Relaxed structures: InHF2

The amount of O in InHF2 was varied, by putting it in place of one F atom in cells of 32, 16 and 8 atoms. In each cell the atoms and the lattice relaxed.

O substituting for F in InHF2 (P4/mmm), 6.25% O, spin-polarized, relaxed in PBE (VASP):
{"group": "Immm", "cell": {"a": 8.543, "b": 8.551, "c": 14.854}, "sites": [["F", "2a", 0, 0, 0], ["F", "2b", 0, 0.5, 0.5], ["F", "2c", 0, 0, 0.5], ["F", "4i", 0, 0, 0.2487], ["F", "4j", 0, 0.5, 0.2512], ["F", "8k", 0.25, 0.25, 0.25], ["F", "8n", 0.2492, 0.2578, 0.5], ["H", "8l", 0, 0.2476, 0.375], ["H", "8l", 0, 0.2528, 0.1258], ["In", "4g", 0, 0.2488, 0], ["In", "4h", 0, 0.2507, 0.5], ["In", "8l", 0, 0.2499, 0.2506], ["O", "2d", 0, 0.5, 0]]}

O substituting for F in InHF2 (P4/mmm), 12.5% O, spin-polarized, relaxed in PBE (VASP):
{"group": "Immm", "cell": {"a": 7.445, "b": 8.548, "c": 8.563}, "sites": [["F", "2a", 0, 0, 0], ["F", "2b", 0, 0.5, 0.5], ["F", "2d", 0, 0.5, 0], ["F", "8l", 0, 0.2509, 0.2425], ["H", "8m", 0.2492, 0.5, 0.2498], ["In", "4i", 0, 0, 0.2489], ["In", "4j", 0, 0.5, 0.2496], ["O", "2c", 0, 0, 0.5]]}

O substituting for F in InHF2 (P4/mmm), 25% O, spin-polarized, relaxed in PBE (VASP):
8
Lattice="3.7418 3.0265 -3.0265 3.7418 3.0271 3.0271 3.7418 -3.0265 3.0265" pbc="T T T"
F 3.742 1.513 -1.513
H 1.871 0 0
In 3.742 -0.002 0.002
H 5.613 0 0
O 3.742 -1.513 1.513
F 3.742 1.514 1.514
F 7.484 1.514 1.514
In 3.742 -3.025 3.025
